Relaxed structures: Pb2TaTiO6

In Pb2TaTiO6, every Ti atom was replaced by Zr, Sn or Hf. Each began in the structure of Pb2TaTiO6, and the atoms and the lattice relaxed within its symmetry.

Pb2ZrTaO6 (Fm-3m), held on the lattice of Pb2TaTiO6, relaxed in PBEsol (VASP):
{"group": "Fm-3m", "cell": {"a": 7.972}, "sites": [["O", "24e", 0, 0, 0.2451], ["Pb", "8c", 0.25, 0.25, 0.25], ["Ta", "4a", 0, 0, 0], ["Zr", "4b", 0, 0, 0.5]]}
